Relaxed structures: Rb4CdBr6

In Rb4CdBr6, one Rb atom in 16 (6-fold site) was replaced by Cs or Ba. All runs used one cell of 44 atoms, in which the atoms and the lattice relaxed.

Rb4CdBr6 (R-3c), relaxed in r2SCAN:
{"group": "R-3c", "cell": {"a": 13.107, "c": 16.36}, "sites": [["Br", "36f", 0.03, 0.1888, 0.4007], ["Cd", "6b", 0, 0, 0], ["Rb", "6a", 0, 0, 0.25], ["Rb", "18e", 0, 0.3772, 0.25]]}

Rb4CdBr6 (R-3c), relaxed in PBEsol:
{"group": "R-3c", "cell": {"a": 12.936, "c": 16.18}, "sites": [["Br", "36f", 0.0305, 0.1896, 0.4007], ["Cd", "6b", 0, 0, 0], ["Rb", "6a", 0, 0, 0.25], ["Rb", "18e", 0, 0.3787, 0.25]]}

Rb4CdBr6 (R-3c), relaxed in r2SCAN+D3(BJ)-ATM:
{"group": "R-3c", "cell": {"a": 12.99, "c": 16.246}, "sites": [["Br", "36f", 0.0303, 0.1901, 0.4002], ["Cd", "6b", 0, 0, 0], ["Rb", "6a", 0, 0, 0.25], ["Rb", "18e", 0, 0.377, 0.25]]}

Rb4CdBr6 (R-3c), relaxed in HISS+SOC:
{"group": "R-3c", "cell": {"a": 13.126, "c": 16.363}, "sites": [["Br", "36f", 0.03, 0.1875, 0.4012], ["Cd", "6b", 0, 0, 0], ["Rb", "6a", 0, 0, 0.25], ["Rb", "18e", 0, 0.3773, 0.25]]}

Cs substituting for Rb (6-fold site) in Rb4CdBr6 (R-3c), 1 in 16, relaxed in r2SCAN:
{"group": "R32", "cell": {"a": 13.095, "c": 33.082}, "sites": [["Br", "18f", 0.03, 0.1891, 0.1758], ["Br", "18f", 0.0305, 0.8419, 0.4245], ["Br", "18f", 0.0305, 0.8396, 0.9216], ["Br", "18f", 0.0312, 0.1897, 0.674], ["Cd", "6c", 0, 0, 0.1268], ["Cd", "6c", 0, 0, 0.3752], ["Cs", "3a", 0, 0, 0], ["Rb", "3b", 0, 0, 0.5], ["Rb", "6c", 0, 0, 0.2508], ["Rb", "9d", 0, 0.6211, 0], ["Rb", "9e", 0, 0.6244, 0.5], ["Rb", "18f", 0.0001, 0.3776, 0.7508]]}

Cs substituting for Rb (6-fold site) in Rb4CdBr6 (R-3c), 1 in 16, relaxed in PBEsol:
{"group": "R32", "cell": {"a": 12.923, "c": 32.681}, "sites": [["Br", "18f", 0.0304, 0.1898, 0.1757], ["Br", "18f", 0.0308, 0.8393, 0.9219], ["Br", "18f", 0.0309, 0.8415, 0.4245], ["Br", "18f", 0.0316, 0.1904, 0.6741], ["Cd", "6c", 0, 0, 0.1266], ["Cd", "6c", 0, 0, 0.3752], ["Cs", "3a", 0, 0, 0], ["Rb", "3b", 0, 0, 0.5], ["Rb", "6c", 0, 0, 0.2507], ["Rb", "9d", 0, 0.6196, 0], ["Rb", "9e", 0, 0.6228, 0.5], ["Rb", "18f", 0.0001, 0.379, 0.7508]]}

Cs substituting for Rb (6-fold site) in Rb4CdBr6 (R-3c), 1 in 16, relaxed in HISS+SOC:
{"group": "R32", "cell": {"a": 13.117, "c": 33.074}, "sites": [["Br", "18f", 0.0301, 0.1878, 0.6756], ["Br", "18f", 0.0304, 0.8411, 0.4214], ["Br", "18f", 0.0305, 0.8431, 0.9243], ["Br", "18f", 0.0313, 0.1884, 0.1737], ["Cd", "6c", 0, 0, 0.1247], ["Cd", "6c", 0, 0, 0.3731], ["Cs", "3b", 0, 0, 0.5], ["Rb", "3a", 0, 0, 0], ["Rb", "6c", 0, 0, 0.2491], ["Rb", "9d", 0, 0.6238, 0], ["Rb", "9e", 0, 0.62, 0.5], ["Rb", "18f", 0.0001, 0.378, 0.251]]}

Ba substituting for Rb (6-fold site) in Rb4CdBr6 (R-3c), 1 in 16, relaxed in r2SCAN:
{"group": "R32", "cell": {"a": 13.191, "c": 32.5}, "sites": [["Ba", "3a", 0, 0, 0], ["Br", "18f", 0.0277, 0.8399, 0.425], ["Br", "18f", 0.0303, 0.8415, 0.9312], ["Br", "18f", 0.0303, 0.1882, 0.675], ["Br", "18f", 0.033, 0.1949, 0.1753], ["Cd", "6c", 0, 0, 0.1269], ["Cd", "6c", 0, 0, 0.375], ["Rb", "3b", 0, 0, 0.5], ["Rb", "6c", 0, 0, 0.2493], ["Rb", "9d", 0, 0.616, 0], ["Rb", "9e", 0, 0.6202, 0.5], ["Rb", "18f", 0.0031, 0.3789, 0.25]]}

Ba substituting for Rb (6-fold site) in Rb4CdBr6 (R-3c), 1 in 16, relaxed in PBEsol:
{"group": "R32", "cell": {"a": 13.016, "c": 32.128}, "sites": [["Ba", "3a", 0, 0, 0], ["Br", "18f", 0.0281, 0.8395, 0.425], ["Br", "18f", 0.0302, 0.8418, 0.9313], ["Br", "18f", 0.0309, 0.1891, 0.6751], ["Br", "18f", 0.033, 0.1952, 0.1751], ["Cd", "6c", 0, 0, 0.1266], ["Cd", "6c", 0, 0, 0.3749], ["Rb", "3b", 0, 0, 0.5], ["Rb", "6c", 0, 0, 0.2493], ["Rb", "9d", 0, 0.6153, 0], ["Rb", "9e", 0, 0.619, 0.5], ["Rb", "18f", 0.0033, 0.3802, 0.2501]]}

Ba substituting for Rb (6-fold site) in Rb4CdBr6 (R-3c), 1 in 16, relaxed in r2SCAN+D3(BJ)-ATM:
{"group": "R32", "cell": {"a": 13.07, "c": 32.291}, "sites": [["Ba", "3b", 0, 0, 0.5], ["Br", "18f", 0.0282, 0.8391, 0.9253], ["Br", "18f", 0.0305, 0.8403, 0.4311], ["Br", "18f", 0.0312, 0.1898, 0.1752], ["Br", "18f", 0.0333, 0.1962, 0.6757], ["Cd", "6c", 0, 0, 0.125], ["Cd", "6c", 0, 0, 0.3729], ["Rb", "3a", 0, 0, 0], ["Rb", "6c", 0, 0, 0.2506], ["Rb", "9d", 0, 0.6195, 0], ["Rb", "9e", 0, 0.6153, 0.5], ["Rb", "18f", 0.0027, 0.3789, 0.7499]]}
